Cubic CdCoNiPb from first principles

CdCoNiPb was built from MgRhNiIn (F-43m) by replacing Mg by Cd, then replacing In by Pb, then replacing Rh by Co.

Method
We optimised the atoms and lattice with plane-wave r2SCAN in our DFT code, keeping the symmetry. For comparison we relaxed it with the hybrid HSE06 (our DFT code) and PBEsol (our DFT code).

Computing times, on virtual CPUs of a shared AMD EPYC server
Method | k-points | One run
r2SCAN (our DFT code) | 10×10×10 | 57 s on 1 CPU
PBEsol (our DFT code) | 10×10×10 | 37 s on 1 CPU
r2SCAN+SOC (VASP) | 10×10×10 | not given
LAK (VASP) | 10×10×10 | not given
r2SCAN-L (VASP) | 10×10×10 | not given
HSE06 (our DFT code) | 8×8×8 | 54 s on 8 CPUs
One run is the wall time to compute the 4-atom cell from scratch, at fixed geometry with those k-points, plus any analysis of its bands, orbitals and charges, which differs between methods.

r2SCAN tends to overstate a metal's moments. HSE06 tends to make a metal's bands too wide and its moments too large, so a GGA is often nearer to measurement. Bulk CdCoNiPb was computed with parallel spins. At its relaxed geometry under PBEsol, the lower of two antiparallel starts ends within 15 meV per magnetic atom, so the true order is left open. That test may not hold for r2SCAN, which finds much larger moments.

Structure
The crystal is cubic (F-43m). Its primitive cell in JSON:
{"lattice_angstrom": [[0.0, 3.1962, 3.1962], [3.1962, 0.0, 3.1962], [3.1962, 3.1962, 0.0]], "species": ["Cd", "Ni", "Co", "Pb"], "fractional": [[0.0, 0.0, 0.0], [0.75, 0.75, 0.75], [0.25, 0.25, 0.25], [0.5, 0.5, 0.5]]}

Properties
Formation energy (eV/atom): r2SCAN gives 0.314, HSE06 gives 0.095, PBEsol gives 0.296
Spin moment per atom (μB): r2SCAN gives 0.42, HSE06 gives 0.47, PBEsol gives 0.27
Volume per atom (Å³): r2SCAN gives 16.33, HSE06 gives 16.93, PBEsol gives 15.47
Bulk modulus (GPa): HSE06 gives 90, PBEsol gives 107

It has no band gap in r2SCAN. It has none in HSE06 either. LDA in the program GPAW disagrees on the spin moment per atom, giving 0.05 μB.

Stability
At 0 K, r2SCAN finds no imaginary vibration at the zone centre, though the machine-learned potential SevenNet-0 finds it unstable, with imaginary vibration in a supercell of 32 atoms (down to 53i cm⁻¹). In r2SCAN it is unstable against its elements.